Relaxed structures: Al4Se3S2

In Al4Se3S2, every S atom was replaced by O or Po. Each began in the structure of Al4Se3S2, and the atoms and the lattice relaxed within its symmetry.

Al4Se3S2 (C2/m), relaxed in r2SCAN (our DFT code):
{"group": "C2/m", "cell": {"a": 12.435, "b": 3.663, "c": 9.118, "beta": 121.62}, "sites": [["Al", "4i", 0.1022, 0.5, 0.8959], ["Al", "4i", 0.2053, 0, 0.3218], ["S", "4i", 0.1148, 0.5, 0.3884], ["Se", "2a", 0, 0, 0], ["Se", "4i", 0.1924, 0, 0.7955]]}

Al4Se3S2 (C2/m), relaxed in r2SCAN-L (VASP):
{"group": "C2/m", "cell": {"a": 12.422, "b": 3.656, "c": 9.1, "beta": 121.54}, "sites": [["Al", "4i", 0.1039, 0.5, 0.8982], ["Al", "4i", 0.2041, 0, 0.3233], ["S", "4i", 0.1145, 0.5, 0.3899], ["Se", "2a", 0, 0, 0], ["Se", "4i", 0.1924, 0, 0.7948]]}

Al4Se3S2 (C2/m), relaxed in r2SCAN+SOC (our DFT code):
{"group": "C2/m", "cell": {"a": 12.435, "b": 3.661, "c": 9.119, "beta": 121.61}, "sites": [["Al", "4i", 0.1021, 0.5, 0.8958], ["Al", "4i", 0.2053, 0, 0.322], ["S", "4i", 0.1148, 0.5, 0.3883], ["Se", "2a", 0, 0, 0], ["Se", "4i", 0.1927, 0, 0.7958]]}

Al4Se3S2 (C2/m), relaxed in HSE12s (our DFT code):
{"group": "C2/m", "cell": {"a": 12.397, "b": 3.642, "c": 9.074, "beta": 121.48}, "sites": [["Al", "4i", 0.1024, 0.5, 0.8969], ["Al", "4i", 0.2058, 0, 0.322], ["S", "4i", 0.1155, 0.5, 0.3879], ["Se", "2a", 0, 0, 0], ["Se", "4i", 0.193, 0, 0.7961]]}

Al4Se3O2 (C2/m), relaxed in PBEsol (our DFT code):
{"group": "C2/m", "cell": {"a": 11.913, "b": 3.485, "c": 8.76, "beta": 127.34}, "sites": [["Al", "4i", 0.0445, 0.5, 0.8215], ["Al", "4i", 0.2406, 0, 0.3537], ["O", "4i", 0.1527, 0.5, 0.3797], ["Se", "2a", 0, 0, 0], ["Se", "4i", 0.158, 0, 0.7539]]}

Al4Se3O2 (C2/m), relaxed in HSE06 (our DFT code):
{"group": "C2/m", "cell": {"a": 11.948, "b": 3.478, "c": 8.7, "beta": 126.32}, "sites": [["Al", "4i", 0.0373, 0.5, 0.8116], ["Al", "4i", 0.2421, 0, 0.3537], ["O", "4i", 0.154, 0.5, 0.3826], ["Se", "2a", 0, 0, 0], ["Se", "4i", 0.1565, 0, 0.7527]]}

Al4Se3O2 (C2/m), relaxed in LDA (CP2K):
{"group": "C2/m", "cell": {"a": 11.814, "b": 3.467, "c": 8.704, "beta": 127.92}, "sites": [["Al", "4i", 0.0476, 0.5, 0.8257], ["Al", "4i", 0.2412, 0, 0.3544], ["O", "4i", 0.1522, 0.5, 0.3784], ["Se", "2a", 0, 0, 0], ["Se", "4i", 0.1573, 0, 0.753]]}

Al4Se3Po2 (C2/m), relaxed in PBEsol (our DFT code):
{"group": "C2/m", "cell": {"a": 12.693, "b": 3.877, "c": 9.546, "beta": 117.7}, "sites": [["Al", "4i", 0.1109, 0.5, 0.9129], ["Al", "4i", 0.1912, 0, 0.2912], ["Po", "4i", 0.0904, 0.5, 0.4012], ["Se", "2a", 0, 0, 0], ["Se", "4i", 0.2084, 0, 0.8177]]}

Al4Se3Po2 (C2/m), relaxed in r2SCAN-L (VASP):
{"group": "C2/m", "cell": {"a": 12.836, "b": 3.917, "c": 9.661, "beta": 118.03}, "sites": [["Al", "4i", 0.1132, 0.5, 0.9121], ["Al", "4i", 0.1878, 0, 0.2909], ["Po", "4i", 0.0911, 0.5, 0.3993], ["Se", "2a", 0, 0, 0], ["Se", "4i", 0.2092, 0, 0.8208]]}

Al4Se3Po2 (C2/m), relaxed in r2SCAN+SOC (our DFT code):
{"group": "C2/m", "cell": {"a": 12.87, "b": 3.908, "c": 9.714, "beta": 117.88}, "sites": [["Al", "4i", 0.1122, 0.5, 0.9132], ["Al", "4i", 0.1908, 0, 0.2891], ["Po", "4i", 0.0923, 0.5, 0.3991], ["Se", "2a", 0, 0, 0], ["Se", "4i", 0.2093, 0, 0.8218]]}

Al4Se3Po2 (C2/m), relaxed in HSE06 (our DFT code):
{"group": "C2/m", "cell": {"a": 12.763, "b": 3.891, "c": 9.608, "beta": 117.82}, "sites": [["Al", "4i", 0.1117, 0.5, 0.9122], ["Al", "4i", 0.1899, 0, 0.291], ["Po", "4i", 0.0913, 0.5, 0.3992], ["Se", "2a", 0, 0, 0], ["Se", "4i", 0.2092, 0, 0.8203]]}

Al4Se3Po2 (C2/m), relaxed in HSE12s (our DFT code):
{"group": "C2/m", "cell": {"a": 12.745, "b": 3.891, "c": 9.603, "beta": 117.85}, "sites": [["Al", "4i", 0.1118, 0.5, 0.9123], ["Al", "4i", 0.1898, 0, 0.2906], ["Po", "4i", 0.0916, 0.5, 0.3989], ["Se", "2a", 0, 0, 0], ["Se", "4i", 0.2093, 0, 0.821]]}

Al4Se3Po2 (C2/m), relaxed in LDA (CP2K):
{"group": "C2/m", "cell": {"a": 12.638, "b": 3.86, "c": 9.505, "beta": 117.69}, "sites": [["Al", "4i", 0.1111, 0.5, 0.9123], ["Al", "4i", 0.1902, 0, 0.2911], ["Po", "4i", 0.0908, 0.5, 0.4002], ["Se", "2a", 0, 0, 0], ["Se", "4i", 0.2093, 0, 0.8187]]}
